Ta2Re3W2 (Cm)

This crystal was modelled from Ta2W5 (C2/m; itself made from W by substitution) by replacing 60% of the W by Re in an ordered pattern.

Structure relaxed by r2SCAN in our DFT code. Also run on that structure: the hybrid HISS+SOC (our DFT code). Relaxed separately: the hybrid HSE06 (our DFT code) and PBEsol (our DFT code).

Computing times, on virtual CPUs of a shared AMD EPYC server
Method | k-points | One run
r2SCAN (our DFT code) | 9×9×7 | 2.5 min on 1 CPU
r2SCAN (VASP) | 9×9×7 | not given
PBEsol (our DFT code) | 9×9×7 | 83 s on 1 CPU
r2SCAN+SOC (our DFT code) | 9×9×7 | 3 min on 2 CPUs
HISS+SOC (our DFT code) | 7×7×6 | 6.1 min on 16 CPUs
HSE06 (our DFT code) | 7×7×6 | 1.7 min on 4 CPUs
One run is the wall time to compute the 7-atom cell from scratch, at fixed geometry with those k-points, plus any analysis of its bands, orbitals and charges, which differs between methods.

HSE06 tends to make a metal's bands too wide and its moments too large, so a GGA is often nearer to measurement. HISS+SOC tends to make a metal's bands too wide and its moments too large, so a GGA is often nearer to measurement. HISS is a doubly range-separated hybrid on PBE, with exact exchange only at middle range. The density of states is a broadened average over interpolated bands, and can be 20% or more from the value at the Fermi level itself.

Property | r2SCAN | HSE06 | PBEsol | HISS+SOC
Formation energy (eV/atom) | −0.154 | −0.197 | −0.103 | n/a
Volume per atom (Å³) | 15.90 | 15.80 | 15.67 | n/a
Density of states within 0.4 eV of E_F (states/eV per atom) | 0.55 | 0.44 | 0.60 | 0.38

It has no band gap in r2SCAN, and the states at the Fermi level are mainly Re d and W d. It has none in HISS+SOC or HSE06 either.

At 0 K, the machine-learned potential PET-OMAD-S finds no imaginary vibration in a supercell of 56 atoms. Its r2SCAN energy of mixing from Ta2W5 and Ta2Re5 in the C2/m structure is −55 meV/atom.

The crystal is monoclinic (Cm). Its primitive cell in POSCAR format:
Ta2Re3W2
1.0
4.7262 -2.2266 0.5983
4.7262 2.2266 0.5983
-0.114 0 5.2726
Ta W Re
2 2 3
Direct
0.1446 0.1446 0.929
0.8563 0.8563 0.0729
0.7142 0.7142 0.6373
0.9992 0.9992 0.4997
0.5732 0.5732 0.2175
0.4284 0.4284 0.7825
0.2841 0.2841 0.3611